AlGeTe3 (C2/m)

AlGeTe3 was built from InSiTe3 (C2/m) by replacing In by Al, then replacing Si by Ge.

Method
r2SCAN+rVV10: meta-GGA DFT (our DFT code), gave the structure
G0W0@r2SCAN: many-body GW (VASP), at the r2SCAN+rVV10 geometry
rVV10: plane-wave DFT (our DFT code), relaxed for itself

Computing times, on virtual CPUs of a shared AMD EPYC server
Method | k-points | One run
r2SCAN+rVV10 (our DFT code) | 4×4×4 | 89 s on 1 CPU
rVV10 (our DFT code) | 4×4×4 | 65 s on 1 CPU
HSE06 (our DFT code) | 3×3×2 | 61 s on 1 CPU
G0W0@r2SCAN (VASP) | 3×3×3 | not given
evGW@r2SCAN (VASP) | 3×3×2 | not given
One run is the wall time to compute the 10-atom cell from scratch, at fixed geometry with those k-points, plus any analysis of its bands, orbitals and charges, which differs between methods.

The G0W0@r2SCAN k-mesh misses a band edge, which was reached by a step of 0.08 eV along the r2SCAN+rVV10 bands. Spin-orbit coupling is left out of the properties listed below, though the crystal holds Te.

Structure
data_AlGeTe3
_symmetry_space_group_name_H-M 'C2/m'
_symmetry_Int_Tables_number 12
_cell_length_a 6.925
_cell_length_b 12.003
_cell_length_c 7.543
_cell_angle_alpha 90
_cell_angle_beta 107.58
_cell_angle_gamma 90
loop_
_atom_site_label
_atom_site_fract_x
_atom_site_fract_y
_atom_site_fract_z
Ge1 0.5552 0 0.1661
Al1 0 0.1671 0
Te1 0.2185 0 0.2469
Te2 0.2629 0.3185 0.2457

Properties
Property | Method and value
Band gap (eV) | r2SCAN+rVV10 gives 1.33, G0W0@r2SCAN gives 1.85, rVV10 gives 0.67
Formation energy (eV/atom) | r2SCAN+rVV10 gives −0.295, rVV10 gives −0.205
Volume per atom (Å³) | r2SCAN+rVV10 gives 29.89, rVV10 gives 30.90
Bulk modulus (GPa) | rVV10 gives 28

In r2SCAN+rVV10 the gap is indirect; the valence edge is mainly Te p; the conduction edge is mainly Te p and Ge s. evGW@r2SCAN tends to overestimate gaps. The self-consistent evGW@r2SCAN in the program VASP gives a band gap of 1.89 eV.

Stability
At 0 K, r2SCAN+rVV10 finds no imaginary vibration at the zone centre.